Monoclinic InGa3Al2Sb6 from first principles

InGa3Al2Sb6 was modelled from InGa3Al2As6 (Cm; itself made from GaAlAs2 by substitution) by replacing As by Sb.

How was it computed?
VASP relaxed the cell in PBE, with PBE PAW potentials (Al, Ga_d, In_d, Sb), a 450 eV cutoff, Gaussian smearing of 0.02 eV. A copy was also relaxed with the machine-learned potential MACE-MPA-0.

Computing times, on virtual CPUs of a shared server
Method | k-points | One run
PBE (VASP) | 6×6×4 | not given
SCAN (GPAW) | 6×6×4 | 42 min on 8 CPUs
MACE-MPA-0 | n/a | under 1 s on 1 CPU
One run is the wall time to compute the 12-atom cell from scratch, at fixed geometry with those k-points, plus any analysis of its bands, orbitals and charges, which differs between methods.

What does the calculation predict?
Method | Formation energy (eV/atom) | Volume per atom (Å³) | Bulk modulus (GPa)
PBE | −0.146 | 31.15 | n/a
MACE-MPA-0 | −0.152 | 30.84 | 48

It has no band gap in PBE. Local-orbital PBEsol in the program CP2K has no result, as its relaxation didn't settle in 14 steps.

What is known of its stability?
At 0 K, MACE-MPA-0 finds no imaginary vibration in a supercell of 24 atoms.

Where are the atoms?
data_InGa3Al2Sb6
_symmetry_space_group_name_H-M 'Cm'
_symmetry_Int_Tables_number 8
_cell_length_a 23.105
_cell_length_b 4.452
_cell_length_c 7.705
_cell_angle_alpha 90
_cell_angle_beta 109.42
_cell_angle_gamma 90
loop_
_atom_site_label
_atom_site_fract_x
_atom_site_fract_y
_atom_site_fract_z
Al1 0.9986 0 0.0006
Al2 0.3343 0 0.9993
Ga1 0.1666 0 0.4999
Ga2 0.8346 0 0.5041
Ga3 0.4988 0 0.4962
Sb1 0.2915 0 0.6244
Sb2 0.1214 0 0.1336
Sb3 0.9592 0 0.6265
Sb4 0.7973 0 0.1318
Sb5 0.623 0 0.6111
Sb6 0.4576 0 0.1226
In1 0.6672 0 0.9998